Hexagonal Zr3CuPd3Si2 from first principles

This crystal was derived from Zr3Cu4Si2 (P-62m) by replacing 75% of the Cu by Pd in an ordered pattern.

Structure relaxed by PBEsol in the program GPAW. Relaxed separately: the machine-learned potential SevenNet-l3i5.

Computing times, on virtual CPUs of a shared server
Method | k-points | One run
PBEsol (GPAW) | 6×6×8 | 1.8 min on 6 CPUs
SevenNet-l3i5 | n/a | 1 s on 1 CPU
One run is the wall time to compute the 9-atom cell from scratch, at fixed geometry with those k-points, plus any analysis of its bands, orbitals and charges, which differs between methods.

The density of states is a broadened average over interpolated bands, and can be 20% or more from the value at the Fermi level itself.

The crystal is hexagonal (P-62m). Its primitive cell in POSCAR format:
Zr3CuPd3Si2
1.0
6.6275 0 0
-3.3137 5.7396 0
0 0 3.797
Si Cu Pd Zr
2 1 3 3
Direct
0.6667 0.3333 0
0.3333 0.6667 0
0 0 0.5
0.2586 0 0
0.7414 0.7414 0
0 0.2586 0
0 0.5985 0.5
0.4015 0.4015 0.5
0.5985 0 0.5

Property | PBEsol | SevenNet-l3i5
Formation energy (eV/atom) | −0.868 | −0.822
Volume per atom (Å³) | 16.05 | 16.79
Bulk modulus (GPa) | n/a | 149
Density of states within 0.4 eV of E_F (states/eV per atom) | 0.54 | n/a

It has no band gap in PBEsol, and the states at the Fermi level are mainly Zr d and Pd d.

At 0 K, SevenNet-l3i5 finds no imaginary vibration in a supercell of 72 atoms. Its PBEsol energy of mixing from Zr3Cu4Si2 and Zr3Pd4Si2 in the P31m structure is −57 meV/atom.